Relaxed structures: PbSnO3

Hydrostatic pressure was applied to PbSnO3. The atoms and the lattice relaxed at each pressure.

PbSnO3 (Pm-3m), at 3 GPa, relaxed in PBE (GPAW):
{"group": "Pm-3m", "cell": {"a": 4.088}, "sites": [["O", "3c", 0, 0.5, 0.5], ["Pb", "1a", 0, 0, 0], ["Sn", "1b", 0.5, 0.5, 0.5]]}

PbSnO3 (Pm-3m), at 6 GPa, relaxed in PBE (GPAW):
{"group": "Pm-3m", "cell": {"a": 4.064}, "sites": [["O", "3c", 0, 0.5, 0.5], ["Pb", "1a", 0, 0, 0], ["Sn", "1b", 0.5, 0.5, 0.5]]}

PbSnO3 (Pm-3m), at 9 GPa, relaxed in PBE (GPAW):
{"group": "Pm-3m", "cell": {"a": 4.042}, "sites": [["O", "3c", 0, 0.5, 0.5], ["Pb", "1a", 0, 0, 0], ["Sn", "1b", 0.5, 0.5, 0.5]]}
